Relaxed structures: Mn3Al3SiGe2

The Ge and Si atoms of Mn3Al3SiGe2 were arranged in different patterns on the sites that they share. All patterns used one cell of 18 atoms with 6 of these sites, and the atoms and the lattice relaxed.

Mn3Al3SiGe2 (Fmm2), relaxed in HSE06 (VASP):
{"group": "Fmm2", "cell": {"a": 4.308, "b": 12.928, "c": 7.96}, "sites": [["Al", "4a", 0, 0, 0.3287], ["Al", "8c", 0, 0.1639, 0.83], ["Ge", "8c", 0, 0.1667, 0.1457], ["Mn", "4a", 0, 0, 0.9963], ["Mn", "8c", 0, 0.1652, 0.4954], ["Si", "4a", 0, 0, 0.638]]}

Mn3Al3SiGe2 (Amm2), relaxed in PBEsol (Quantum ESPRESSO):
{"group": "Amm2", "cell": {"a": 12.988, "b": 4.33, "c": 7.976}, "sites": [["Al", "2a", 0, 0, 0.3291], ["Al", "2b", 0.5, 0, 0.8254], ["Al", "4c", 0.1701, 0, 0.8267], ["Al", "4c", 0.3343, 0, 0.3265], ["Ge", "2a", 0, 0, 0.647], ["Ge", "2b", 0.5, 0, 0.1447], ["Ge", "4c", 0.1677, 0, 0.1452], ["Mn", "2a", 0, 0, 0.9939], ["Mn", "2b", 0.5, 0, 0.4977], ["Mn", "4c", 0.1691, 0, 0.4964], ["Mn", "4c", 0.3344, 0, 0.9955], ["Si", "4c", 0.3344, 0, 0.6396]]}

Mn3Al3SiGe2 (Amm2), relaxed in r2SCAN (VASP):
{"group": "Amm2", "cell": {"a": 12.998, "b": 4.333, "c": 7.961}, "sites": [["Al", "2a", 0, 0, 0.3294], ["Al", "2b", 0.5, 0, 0.8258], ["Al", "4c", 0.1701, 0, 0.8271], ["Al", "4c", 0.3344, 0, 0.3271], ["Ge", "2a", 0, 0, 0.6473], ["Ge", "2b", 0.5, 0, 0.1453], ["Ge", "4c", 0.1679, 0, 0.1457], ["Mn", "2a", 0, 0, 0.9932], ["Mn", "2b", 0.5, 0, 0.4968], ["Mn", "4c", 0.1692, 0, 0.4954], ["Mn", "4c", 0.3345, 0, 0.9945], ["Si", "4c", 0.3345, 0, 0.6401]]}

Mn3Al3SiGe2 (Aem2), relaxed in PBEsol (Quantum ESPRESSO):
{"group": "Aem2", "cell": {"a": 12.986, "b": 4.329, "c": 7.98}, "sites": [["Al", "4c", 0.0843, 0.25, 0.0788], ["Al", "4c", 0.2545, 0.25, 0.5771], ["Al", "4c", 0.4198, 0.25, 0.0747], ["Ge", "4c", 0.0844, 0.25, 0.3964], ["Ge", "4c", 0.252, 0.25, 0.8957], ["Mn", "4c", 0.0844, 0.25, 0.7445], ["Mn", "4c", 0.2534, 0.25, 0.246], ["Mn", "4c", 0.4189, 0.25, 0.7476], ["Si", "4c", 0.418, 0.25, 0.3882]]}

Mn3Al3SiGe2 (Aem2), relaxed in r2SCAN (VASP):
{"group": "Aem2", "cell": {"a": 12.996, "b": 4.331, "c": 7.965}, "sites": [["Al", "4c", 0.0843, 0.25, 0.0791], ["Al", "4c", 0.2546, 0.25, 0.5774], ["Al", "4c", 0.4198, 0.25, 0.0752], ["Ge", "4c", 0.0845, 0.25, 0.3968], ["Ge", "4c", 0.2522, 0.25, 0.8961], ["Mn", "4c", 0.0844, 0.25, 0.7436], ["Mn", "4c", 0.2536, 0.25, 0.245], ["Mn", "4c", 0.4191, 0.25, 0.7466], ["Si", "4c", 0.4182, 0.25, 0.3888]]}
